Computed properties of CsSnPBr6 (P312)

This crystal was modelled from CsSnSbBr6 (P312) by replacing Sb by P.

r2SCAN: meta-GGA DFT (VASP), gave the structure
HSE06: hybrid DFT (VASP), relaxed for itself
PBEsol: plane-wave DFT (GPAW), relaxed for itself

Computing times, on virtual CPUs of a shared AMD EPYC server
Method | k-points | One run
r2SCAN (VASP) | 4×4×3 | not given
PBEsol (GPAW) | 4×4×3 | 2.3 min on 2 CPUs
SCAN (VASP) | 4×4×3 | not given
TM (VASP) | 4×4×3 | not given
HSE06 (VASP) | 2×2×2 | not given
One run is the wall time to compute the 9-atom cell from scratch, at fixed geometry with those k-points, plus any analysis of its bands, orbitals and charges, which differs between methods. Semilocal runs correct the energies, forces and stresses of HSE06 (VASP) for a coarse k-mesh, and a single run's time leaves them out.

A machine-learned potential finds that this structure, once disturbed, distorts and gains at least 58 meV per atom. The formation energy's elemental references include the Br2 molecule and orthorhombic P. The HSE06 k-mesh is coarse, which can put its gap about 0.05 eV off.

Trigonal, P312 (No. 149), with a = 7.253 Å, c = 8.049 Å
Br 6l (0.3843, 0.0409, 0.308)
Sn 1d (1/3, 2/3, 1/2)
P 1f (2/3, 1/3, 1/2)
Cs 1a (0, 0, 0)

Cs has 6 Br at 3.63 Å; Sn has 6 Br at 2.98 Å; P has 6 Br at 2.59 Å.

Band gap (eV): r2SCAN gives 2.41, HSE06 gives 3.00, PBEsol gives 2.12
Formation energy (eV/atom): r2SCAN gives −0.942, HSE06 gives −0.835, PBEsol gives −0.923
Volume per atom (Å³): r2SCAN gives 40.74, HSE06 gives 41.12, PBEsol gives 39.25
Bulk modulus (GPa): PBEsol gives 12
Harmonic-mean electron mass (m_e): r2SCAN gives 0.740, HSE06 gives 0.680, PBEsol gives 0.637
Shear modulus (GPa): PBEsol gives 2

In r2SCAN the gap is indirect; the valence edge is mainly Br p and Sn s; the conduction edge is mainly P p and Br p. The hybrid M06-SX in the program VASP has no result, as it failed a test of convergence.

At 0 K, r2SCAN finds almost no stiffness against one strain.